Relaxed structures: CuSn4

Films of CuSn4 with (110) faces were cut to different thicknesses. Each has the bulk's composition, and bare surfaces. The in-plane lattice was held at the bulk's, and all atoms relaxed.

The (110) surface of CuSn4 (Ccce), 5.6 Å film, relaxed in PBEsol (Quantum ESPRESSO):
10
Lattice="6.2753 0 0 0 6.6873 0 0 0 17.966" pbc="T T F"
Sn 1.676 5.292 6.741
Sn 4.416 1.945 7.59
Sn 4.634 5.474 7.645
Cu 0.187 3.569 8.133
Sn 1.131 1.105 8.229
Sn 2.006 4.723 9.737
Cu 2.951 2.259 9.833
Sn 4.779 0.354 10.321
Sn 4.997 3.883 10.376
Sn 1.462 0.536 11.225
